Relaxed structures: ZnIn2Se4

In ZnIn2Se4, one Se atom in 16 was replaced by P, Cl or Te. All runs used one cell of 28 atoms, in which the atoms and the lattice relaxed.

P substituting for Se in ZnIn2Se4 (P-42m), 1 in 16, spin-polarized, relaxed in r2SCAN:
28
Lattice="-5.7985 -5.8402 -5.7068 5.8402 5.7985 -5.7068 5.7603 -5.7603 5.664" pbc="T T T"
In 2.9 0.016 -8.596
Se 1.535 -4.306 -6.994
Se 4.297 -1.514 -6.974
Se -4.256 -4.33 -6.93
Se -1.489 -1.564 -6.93
Zn 5.796 -5.797 -5.75
Se 4.276 -4.299 -4.489
Se 1.529 -1.513 -4.466
Se 4.308 1.511 -4.478
P -1.328 -4.492 -4.343
In -0.024 -8.695 -2.868
In 2.876 -5.796 -2.868
In -0.037 -2.879 -2.889
In 5.788 -2.89 -2.902
In 2.902 0.013 -2.875
In 5.806 2.917 -2.875
Se 1.493 -4.276 -1.267
Se 7.287 -4.268 -1.285
Se 4.286 -1.514 -1.288
Se 10.087 -1.468 -1.285
Zn 5.776 0.044 -0.1
Zn -0.018 -5.802 -0.037
Zn 5.776 -5.775 -0.043
Se 1.502 -7.321 1.216
Se 4.278 -4.256 1.218
Se 1.492 -1.508 1.241
Se 7.28 -1.46 1.224
In 2.87 -5.767 2.805

P substituting for Se in ZnIn2Se4 (P-42m), 1 in 16, spin-polarized, relaxed in PBEsol:
28
Lattice="-5.7369 -5.7855 -5.6289 5.7855 5.7369 -5.6289 5.6908 -5.6908 5.5793" pbc="T T T"
In 0.014 -2.897 -8.461
Se 1.552 -4.243 -6.862
Se -4.177 -4.268 -6.79
Se -1.493 -1.584 -6.79
Se 4.227 -1.517 -6.848
Zn 5.739 -5.739 -5.677
Se 4.208 -4.231 -4.469
P -1.373 -4.388 -4.369
Se 1.545 -1.529 -4.437
Se 4.238 1.523 -4.449
In -2.898 -5.707 -2.87
In -0.054 -2.863 -2.87
In 5.73 -2.86 -2.867
In -0.029 -8.604 -2.828
In 2.843 -5.732 -2.828
In 2.872 0.01 -2.832
Se 1.492 -4.203 -1.219
Se 7.236 -4.2 -1.237
Se 4.218 -1.528 -1.234
Se 9.961 -1.475 -1.237
Zn 5.706 0.055 -0.108
Zn -0.024 -5.737 -0.039
Zn 5.714 -5.714 -0.048
Se 1.506 -7.267 1.158
Se 4.207 -4.184 1.16
Se 1.505 -1.52 1.192
Se 7.216 -1.455 1.171
In 2.836 -5.706 2.762

Cl substituting for Se in ZnIn2Se4 (P-42m), 1 in 16, relaxed in r2SCAN:
28
Lattice="-5.9087 -5.9197 -5.6448 5.9197 5.9087 -5.6448 5.8364 -5.8364 5.6335" pbc="T T T"
In 2.824 -0.081 -8.417
Se 1.482 -4.328 -6.875
Se 4.371 -1.504 -6.869
Se -4.375 -4.393 -6.847
Se -1.521 -1.539 -6.847
Zn 5.816 -5.831 -5.669
Zn 5.878 0.037 -5.65
Se 4.301 -4.326 -4.425
Se 1.543 -1.484 -4.45
Se 4.352 1.562 -4.444
Cl -1.362 -4.552 -4.239
In 5.829 -2.889 -2.865
In 2.913 -5.868 -2.831
In 0.075 -2.818 -2.772
In 2.938 0.06 -2.849
In 5.854 2.976 -2.849
Se 1.499 -4.365 -1.224
Se 7.354 -4.271 -1.243
Se 4.323 -1.476 -1.23
Se 10.185 -1.44 -1.243
Zn 5.995 -0.081 -0.165
Zn 5.826 -5.81 -0.024
Se 1.474 -7.389 1.227
Se 4.321 -4.296 1.22
Se 1.479 -1.537 1.195
Se 7.413 -1.499 1.239
In 2.883 -5.823 2.78
In 5.862 -2.908 2.814

Cl substituting for Se in ZnIn2Se4 (P-42m), 1 in 16, relaxed in PBEsol:
28
Lattice="-5.8638 -5.87 -5.5632 5.87 5.8638 -5.5632 5.7701 -5.7701 5.5571" pbc="T T T"
In 2.784 -0.078 -8.291
Se 1.475 -4.255 -6.736
Se 4.292 -1.507 -6.717
Zn 5.814 0.053 -5.57
Se 4.224 -4.25 -4.394
Se 1.553 -1.491 -4.426
Se 4.282 1.585 -4.415
Cl -1.352 -4.515 -4.18
In 2.867 -5.8 -2.793
In 5.764 -2.843 -2.827
In 2.906 0.069 -2.809
In 5.798 2.961 -2.809
In 0.075 -2.781 -2.728
Se 1.44 -10.101 -1.155
Se 4.234 -7.307 -1.155
Se 1.504 -4.288 -1.153
Se 7.297 -4.182 -1.182
Se 4.252 -1.472 -1.172
Se 10.049 -1.43 -1.182
Zn 5.932 -0.065 -0.154
Zn 5.762 -5.74 -0.026
Zn 11.607 0.105 -0.026
Se 1.488 -1.55 1.137
Se 1.47 -7.337 1.169
Se 4.247 -4.221 1.169
Se 7.374 -1.508 1.183
In 2.84 -5.76 2.736
In 5.797 -2.864 2.771

Te substituting for Se in ZnIn2Se4 (P-42m), 1 in 16, relaxed in r2SCAN:
28
Lattice="-5.8331 -5.8556 -5.7356 5.8556 5.8331 -5.7356 5.8014 -5.8014 5.7126" pbc="T T T"
In 2.878 -0.059 -8.55
Se 1.539 -4.335 -7.027
Se 4.335 -1.542 -6.979
Zn 5.821 -5.816 -5.741
Zn 5.833 0.012 -5.747
Te -1.6 -4.244 -4.57
Se 4.305 -4.3 -4.502
Se 1.539 -1.502 -4.467
Se 4.319 1.525 -4.489
In 2.899 -5.812 -2.899
In 5.829 -2.92 -2.897
In 2.935 0.013 -2.878
In 5.831 2.91 -2.878
In 0.048 -2.867 -2.814
Se 1.471 -10.153 -1.3
Se 4.309 -7.316 -1.3
Se 7.313 -4.304 -1.254
Se 4.324 -1.528 -1.291
Se 10.148 -1.469 -1.254
Se 1.531 -4.324 -1.243
Zn 5.883 -0.039 -0.074
Zn 5.804 -5.81 -0.005
Se 1.484 -7.328 1.25
Se 4.289 -4.294 1.234
Se 7.36 -1.516 1.249
Se 1.491 -1.528 1.268
In 2.909 -5.818 2.838
In 5.8 -2.888 2.836

Te substituting for Se in ZnIn2Se4 (P-42m), 1 in 16, relaxed in PBEsol:
28
Lattice="-5.7757 -5.7968 -5.6605 5.7968 5.7757 -5.6605 5.7438 -5.7438 5.6389" pbc="T T T"
In 2.851 -0.056 -8.439
Se 1.547 -4.268 -6.897
Se 4.268 -1.55 -6.85
Zn 5.764 -5.758 -5.663
Zn 5.773 0.014 -5.671
Te -1.614 -4.173 -4.548
Se 4.238 -4.23 -4.48
Se 4.25 1.536 -4.465
Se 1.548 -1.513 -4.444
In 2.87 -5.752 -2.863
In 5.772 -2.891 -2.857
In 0.045 -2.841 -2.778
In 2.906 0.012 -2.839
In 5.775 2.88 -2.839
Se 1.48 -10.027 -1.246
Se 4.241 -7.266 -1.246
Se 1.539 -4.257 -1.19
Se 7.265 -4.237 -1.2
Se 4.257 -1.536 -1.236
Se 10.023 -1.479 -1.2
Zn 5.822 -0.036 -0.071
Zn 5.747 -5.753 -0.003
Se 1.494 -7.28 1.198
Se 4.219 -4.228 1.181
Se 1.502 -1.537 1.217
Se 7.311 -1.524 1.197
In 2.881 -5.762 2.803
In 5.741 -2.859 2.798
